Relaxed structures: Sc3Fe2Cu

In Sc3Fe2Cu, a fraction x of the Sc atoms was replaced by Zr. Every composition used one cell of 12 atoms with 6 of these sites, and the atoms and the lattice relaxed.

Sc3Fe2Cu (P4/mmm), relaxed in r2SCAN (VASP):
{"group": "P4/mmm", "cell": {"a": 3.16, "c": 9.406}, "sites": [["Cu", "1d", 0.5, 0.5, 0.5], ["Fe", "2h", 0.5, 0.5, 0.1689], ["Sc", "1a", 0, 0, 0], ["Sc", "2g", 0, 0, 0.3178]]}

Sc3Fe2Cu (P4/mmm), relaxed in PBEsol (VASP):
{"group": "P4/mmm", "cell": {"a": 3.111, "c": 9.409}, "sites": [["Cu", "1d", 0.5, 0.5, 0.5], ["Fe", "2h", 0.5, 0.5, 0.1673], ["Sc", "1a", 0, 0, 0], ["Sc", "2g", 0, 0, 0.3167]]}

ZrSc5Fe4Cu2 (I4/mmm), relaxed in PBEsol (VASP):
{"group": "I4/mmm", "cell": {"a": 4.382, "c": 19.106}, "sites": [["Cu", "4d", 0, 0.5, 0.25], ["Fe", "8g", 0, 0.5, 0.0815], ["Sc", "2b", 0, 0, 0.5], ["Sc", "4e", 0, 0, 0.1597], ["Sc", "4e", 0, 0, 0.3421], ["Zr", "2a", 0, 0, 0]]}

Zr2ScFe2Cu (I4mm), relaxed in PBEsol (VASP):
{"group": "I4mm", "cell": {"a": 4.391, "c": 19.421}, "sites": [["Cu", "4b", 0, 0.5, 0.2512], ["Fe", "4b", 0, 0.5, 0.0827], ["Fe", "4b", 0, 0.5, 0.4179], ["Sc", "2a", 0, 0, 0.4998], ["Sc", "2a", 0, 0, 0.8379], ["Zr", "2a", 0, 0, 0.1599], ["Zr", "2a", 0, 0, 0.3416], ["Zr", "2a", 0, 0, 0.6597], ["Zr", "2a", 0, 0, 0.9973]]}

Zr5ScFe4Cu2 (I4/mmm), relaxed in PBEsol (VASP):
{"group": "I4/mmm", "cell": {"a": 4.405, "c": 19.409}, "sites": [["Cu", "4d", 0, 0.5, 0.25], ["Fe", "8g", 0, 0.5, 0.0825], ["Sc", "2b", 0, 0, 0.5], ["Zr", "2a", 0, 0, 0], ["Zr", "4e", 0, 0, 0.161], ["Zr", "4e", 0, 0, 0.34]]}
